Relaxed structures: In2Al2AsSb3

In In2Al2AsSb3, every Sb atom was replaced by P or Bi. Each began in the structure of In2Al2AsSb3, and the atoms and the lattice relaxed within its symmetry.

In2Al2AsSb3 (R3m), relaxed in r2SCAN (our DFT code):
{"group": "R3m", "cell": {"a": 4.422, "c": 43.262}, "sites": [["Al", "3a", 0, 0, 0.2514], ["Al", "3a", 0, 0, 0.7465], ["As", "3a", 0, 0, 0.6897], ["In", "3a", 0, 0, 0.0035], ["In", "3a", 0, 0, 0.4983], ["Sb", "3a", 0, 0, 0.1899], ["Sb", "3a", 0, 0, 0.433], ["Sb", "3a", 0, 0, 0.9378]]}

In2Al2AsSb3 (R3m), relaxed in PBEsol (our DFT code):
{"group": "R3m", "cell": {"a": 4.406, "c": 43.072}, "sites": [["Al", "3a", 0, 0, 0.2515], ["Al", "3a", 0, 0, 0.7466], ["As", "3a", 0, 0, 0.6895], ["In", "3a", 0, 0, 0.0035], ["In", "3a", 0, 0, 0.4982], ["Sb", "3a", 0, 0, 0.1898], ["Sb", "3a", 0, 0, 0.433], ["Sb", "3a", 0, 0, 0.9379]]}

In2Al2AsSb3 (R3m), relaxed in optB88-vdW (VASP):
{"group": "R3m", "cell": {"a": 4.461, "c": 43.634}, "sites": [["Al", "3a", 0, 0, 0.2534], ["Al", "3a", 0, 0, 0.7486], ["As", "3a", 0, 0, 0.3102], ["In", "3a", 0, 0, 0.5018], ["In", "3a", 0, 0, 0.9966], ["Sb", "3a", 0, 0, 0.0623], ["Sb", "3a", 0, 0, 0.5671], ["Sb", "3a", 0, 0, 0.8101]]}

In2Al2AsSb3 (R3m), relaxed in r2SCAN+SOC (our DFT code):
{"group": "R3m", "cell": {"a": 4.421, "c": 43.258}, "sites": [["Al", "3a", 0, 0, 0.2535], ["Al", "3a", 0, 0, 0.7486], ["As", "3a", 0, 0, 0.3103], ["In", "3a", 0, 0, 0.5018], ["In", "3a", 0, 0, 0.9965], ["Sb", "3a", 0, 0, 0.0622], ["Sb", "3a", 0, 0, 0.567], ["Sb", "3a", 0, 0, 0.8101]]}

In2Al2AsP3 (R3m), relaxed in r2SCAN (our DFT code):
{"group": "R3m", "cell": {"a": 4.051, "c": 39.899}, "sites": [["Al", "3a", 0, 0, 0.2494], ["Al", "3a", 0, 0, 0.7518], ["As", "3a", 0, 0, 0.6907], ["In", "3a", 0, 0, 0.5003], ["In", "3a", 0, 0, 0.9977], ["P", "3a", 0, 0, 0.1903], ["P", "3a", 0, 0, 0.4361], ["P", "3a", 0, 0, 0.9337]]}

In2Al2AsP3 (R3m), relaxed in PBEsol (our DFT code):
{"group": "R3m", "cell": {"a": 4.041, "c": 39.741}, "sites": [["Al", "3a", 0, 0, 0.2495], ["Al", "3a", 0, 0, 0.752], ["As", "3a", 0, 0, 0.6906], ["In", "3a", 0, 0, 0.5003], ["In", "3a", 0, 0, 0.9976], ["P", "3a", 0, 0, 0.1902], ["P", "3a", 0, 0, 0.4361], ["P", "3a", 0, 0, 0.9336]]}

In2Al2AsBi3 (R3m), relaxed in PBEsol (our DFT code):
{"group": "R3m", "cell": {"a": 4.508, "c": 44.138}, "sites": [["Al", "3a", 0, 0, 0.255], ["Al", "3a", 0, 0, 0.7479], ["As", "3a", 0, 0, 0.3107], ["Bi", "3a", 0, 0, 0.061], ["Bi", "3a", 0, 0, 0.5679], ["Bi", "3a", 0, 0, 0.81], ["In", "3a", 0, 0, 0.5025], ["In", "3a", 0, 0, 0.995]]}

In2Al2AsBi3 (R3m), relaxed in optB88-vdW (VASP):
{"group": "R3m", "cell": {"a": 4.573, "c": 44.796}, "sites": [["Al", "3a", 0, 0, 0.255], ["Al", "3a", 0, 0, 0.7479], ["As", "3a", 0, 0, 0.3104], ["Bi", "3a", 0, 0, 0.0611], ["Bi", "3a", 0, 0, 0.568], ["Bi", "3a", 0, 0, 0.8099], ["In", "3a", 0, 0, 0.5026], ["In", "3a", 0, 0, 0.9951]]}

In2Al2AsBi3 (R3m), relaxed in r2SCAN+SOC (our DFT code):
{"group": "R3m", "cell": {"a": 4.527, "c": 44.398}, "sites": [["Al", "3a", 0, 0, 0.2552], ["Al", "3a", 0, 0, 0.7479], ["As", "3a", 0, 0, 0.3106], ["Bi", "3a", 0, 0, 0.061], ["Bi", "3a", 0, 0, 0.568], ["Bi", "3a", 0, 0, 0.8098], ["In", "3a", 0, 0, 0.5026], ["In", "3a", 0, 0, 0.995]]}

In2Al2AsBi3 (R3m), held on the lattice of In2Al2AsSb3, relaxed in r2SCAN (our DFT code):
{"group": "R3m", "cell": {"a": 4.424, "c": 43.228}, "sites": [["Al", "3a", 0, 0, 0.2549], ["Al", "3a", 0, 0, 0.7478], ["As", "3a", 0, 0, 0.3108], ["Bi", "3a", 0, 0, 0.0611], ["Bi", "3a", 0, 0, 0.568], ["Bi", "3a", 0, 0, 0.8098], ["In", "3a", 0, 0, 0.5026], ["In", "3a", 0, 0, 0.9951]]}

In2Al2AsBi3 (R3m), held on the lattice of In2Al2AsSb3, relaxed in PBEsol (our DFT code):
{"group": "R3m", "cell": {"a": 4.409, "c": 43.023}, "sites": [["Al", "3a", 0, 0, 0.2549], ["Al", "3a", 0, 0, 0.7477], ["As", "3a", 0, 0, 0.311], ["Bi", "3a", 0, 0, 0.061], ["Bi", "3a", 0, 0, 0.5681], ["Bi", "3a", 0, 0, 0.8098], ["In", "3a", 0, 0, 0.5027], ["In", "3a", 0, 0, 0.9949]]}
